VNbC (R3m)

VNbC was modelled from TiNbC (R3m; itself made from Ti2C by substitution) by replacing Ti by V.

How was it computed?
r2SCAN: meta-GGA DFT (our DFT code), gave the structure
HSE06: hybrid DFT (our DFT code), relaxed for itself

Computing times, on virtual CPUs of a shared AMD EPYC server
Method | k-points | One run
r2SCAN (our DFT code) | 15×15×15 | 49 s on 1 CPU
r2SCAN (VASP) | 15×15×15 | not given
SCAN (VASP) | 15×15×15 | not given
HSE06 (our DFT code) | 12×12×12 | 59 s on 4 CPUs
HISS+SOC (our DFT code) | 12×12×12 | 2.6 min on 16 CPUs
RPA@r2SCAN (VASP) | n/a | not given
One run is the wall time to compute the 3-atom cell from scratch, at fixed geometry with those k-points, plus any analysis of its bands, orbitals and charges, which differs between methods. The RPA's time for a cell covers about twenty starts of its program, on the primitive cell and several k-meshes, which count as one run.

A machine-learned potential finds that this structure, once disturbed, distorts and gains at least 45 meV per atom. The formation energy's elemental references include diamond-cubic C. The plasma energy is the unscreened one, from the bands' slopes on the Fermi surface, which was sampled on a fine grid of its own, and not on the k-mesh. It is not the plasmon's energy, which is shifted by transitions between bands. Among metals that have been measured, Drude fits to optical data mostly come within 10% of such values for simple and noble metals. They are up to about 40% lower for transition metals and their compounds, and lower still for strongly correlated ones. The mean over directions is a root mean square. The product ρλ of resistivity and mean free path follows from the Fermi surface alone, which was sampled on a fine grid of its own, and not on the k-mesh. It assumes one mean free path λ for all electrons, and gives neither ρ nor λ by itself. The smaller it is, the less resistivity a thin film's or wire's surfaces add. As a guide to real films it is rough: among metals that have been measured, fits to resistivity against thickness match it for some, and are larger for most, at times tenfold. The mean over directions is a harmonic one. HSE06 tends to make a metal's bands too wide and its moments too large, so a GGA is often nearer to measurement.

Where are the atoms?
data_VNbC
_symmetry_space_group_name_H-M 'R3m'
_symmetry_Int_Tables_number 160
_cell_length_a 3.055
_cell_length_b 3.055
_cell_length_c 14.049
_cell_angle_alpha 90
_cell_angle_beta 90
_cell_angle_gamma 120
loop_
_atom_site_label
_atom_site_fract_x
_atom_site_fract_y
_atom_site_fract_z
C1 0 0 0.5076
V1 0 0 0.2436
Nb1 0 0 0.7488

What does the calculation predict?
Method | Formation energy (eV/atom) | Volume per atom (Å³) | Drude plasma energy (mean over directions), in eV | Resistivity times mean free path, ρλ (mean over directions), in 10⁻¹⁶ Ω m²
r2SCAN | −0.472 | 12.62 | 3.60 | 11.3
HSE06 | −0.491 | 12.40 | n/a | n/a

It has no band gap in r2SCAN, and the states at the Fermi level are mainly V d and Nb d. It has none in HSE06 or HISS+SOC either.

What is known of its stability?
At 0 K, PBEsol in our DFT code finds it unstable against strain. The RPA's numerical error is about 5 meV per atom in a crystal with a clear gap and 15 in one without, or at times three times that, so it doesn't resolve smaller differences. In RPA@r2SCAN (VASP), at the r2SCAN geometry, this crystal's formation energy from the elements is −0.423 eV/atom.